Relaxed structures: PbHfS3

Shear strain was applied to PbHfS3 between [11-20] and [0001]. The strain is the decrease of the right angle between them, in hundredths of a radian. Indices refer to the conventional cell of the ordered crystal (R-3). Only the atoms relaxed in the strained cells.

PbHfS3 (R-3), relaxed in PBEsol (GPAW):
{"group": "R-3", "cell": {"a": 6.628, "c": 19.3}, "sites": [["Hf", "6c", 0, 0, 0.3407], ["Pb", "6c", 0, 0, 0.1401], ["S", "18f", 0.0113, 0.6221, 0.924]]}

PbHfS3 (R-3), +0.75% shear strain between [11-20] and [0001], relaxed in HSE06 (VASP):
{"group": "P-1", "cell": {"a": 6.665, "b": 6.665, "c": 7.557, "alpha": 89.81, "beta": 64.04, "gamma": 60.0}, "sites": [["Hf", "2i", 0.3198, 0.3405, 0.0192], ["Pb", "2i", 0.2753, 0.8626, 0.5856], ["S", "2i", 0.1585, 0.3051, 0.7759], ["S", "2i", 0.2404, 0.0627, 0.2222], ["S", "2i", 0.471, 0.4642, 0.2249]]}

PbHfS3 (R-3), +0.75% shear strain between [11-20] and [0001], relaxed in PBEsol (GPAW):
{"group": "P-1", "cell": {"a": 6.628, "b": 6.628, "c": 7.465, "alpha": 89.81, "beta": 63.85, "gamma": 60.0}, "sites": [["Hf", "2i", 0.3177, 0.3417, 0.0222], ["Pb", "2i", 0.2793, 0.8607, 0.5796], ["S", "2i", 0.1625, 0.3029, 0.7715], ["S", "2i", 0.2379, 0.0629, 0.226], ["S", "2i", 0.4687, 0.466, 0.2292]]}

PbHfS3 (R-3), +0.75% shear strain between [11-20] and [0001], relaxed in r2SCAN (VASP):
{"group": "P-1", "cell": {"a": 6.671, "b": 6.671, "c": 7.562, "alpha": 64.03, "beta": 89.81, "gamma": 60.0}, "sites": [["Hf", "2i", 0.3405, 0.3197, 0.0194], ["Pb", "2i", 0.1374, 0.7245, 0.4149], ["S", "2i", 0.0634, 0.2389, 0.222], ["S", "2i", 0.3044, 0.1575, 0.7761], ["S", "2i", 0.4625, 0.472, 0.2246]]}

PbHfS3 (R-3), +1.5% shear strain between [11-20] and [0001], relaxed in HSE06 (VASP):
{"group": "P-1", "cell": {"a": 6.665, "b": 6.665, "c": 7.535, "alpha": 89.63, "beta": 64.17, "gamma": 60.0}, "sites": [["Hf", "2i", 0.3191, 0.3412, 0.0192], ["Pb", "2i", 0.2742, 0.8635, 0.5856], ["S", "2i", 0.1576, 0.3062, 0.7755], ["S", "2i", 0.2411, 0.061, 0.2207], ["S", "2i", 0.4698, 0.4649, 0.226]]}

PbHfS3 (R-3), +1.5% shear strain between [11-20] and [0001], relaxed in PBEsol (GPAW):
{"group": "P-1", "cell": {"a": 6.628, "b": 6.628, "c": 7.443, "alpha": 89.63, "beta": 63.97, "gamma": 60.0}, "sites": [["Hf", "2i", 0.3168, 0.3426, 0.0222], ["Pb", "2i", 0.2783, 0.8617, 0.5796], ["S", "2i", 0.1619, 0.304, 0.7709], ["S", "2i", 0.2386, 0.0611, 0.224], ["S", "2i", 0.4672, 0.4669, 0.2305]]}

PbHfS3 (R-3), +1.5% shear strain between [11-20] and [0001], relaxed in r2SCAN (VASP):
{"group": "P-1", "cell": {"a": 6.671, "b": 6.671, "c": 7.541, "alpha": 89.63, "beta": 64.16, "gamma": 60.0}, "sites": [["Hf", "2i", 0.319, 0.3413, 0.0194], ["Pb", "2i", 0.2744, 0.8635, 0.5852], ["S", "2i", 0.1567, 0.3055, 0.7757], ["S", "2i", 0.2396, 0.0618, 0.2205], ["S", "2i", 0.4708, 0.4632, 0.2258]]}

PbHfS3 (R-3), +2.25% shear strain between [11-20] and [0001], relaxed in HSE06 (VASP):
{"group": "P-1", "cell": {"a": 6.665, "b": 6.665, "c": 7.514, "alpha": 89.44, "beta": 64.29, "gamma": 60.0}, "sites": [["Hf", "2i", 0.3184, 0.3419, 0.0192], ["Pb", "2i", 0.2732, 0.8643, 0.5858], ["S", "2i", 0.1567, 0.3073, 0.7751], ["S", "2i", 0.2417, 0.0594, 0.2191], ["S", "2i", 0.4686, 0.4656, 0.2271]]}

PbHfS3 (R-3), +2.25% shear strain between [11-20] and [0001], relaxed in PBEsol (GPAW):
{"group": "P-1", "cell": {"a": 6.628, "b": 6.628, "c": 7.422, "alpha": 89.44, "beta": 64.1, "gamma": 60.0}, "sites": [["Hf", "2i", 0.3161, 0.3435, 0.0222], ["Pb", "2i", 0.2772, 0.8626, 0.5798], ["S", "2i", 0.1612, 0.3051, 0.7703], ["S", "2i", 0.2392, 0.0593, 0.2221], ["S", "2i", 0.4657, 0.4679, 0.2318]]}

PbHfS3 (R-3), +2.25% shear strain between [11-20] and [0001], relaxed in r2SCAN (VASP):
{"group": "P-1", "cell": {"a": 6.671, "b": 6.671, "c": 7.519, "alpha": 64.29, "beta": 89.44, "gamma": 60.0}, "sites": [["Hf", "2i", 0.342, 0.3184, 0.0193], ["Pb", "2i", 0.1355, 0.7268, 0.4146], ["S", "2i", 0.0601, 0.2403, 0.219], ["S", "2i", 0.3066, 0.1558, 0.7754], ["S", "2i", 0.4639, 0.4697, 0.2269]]}
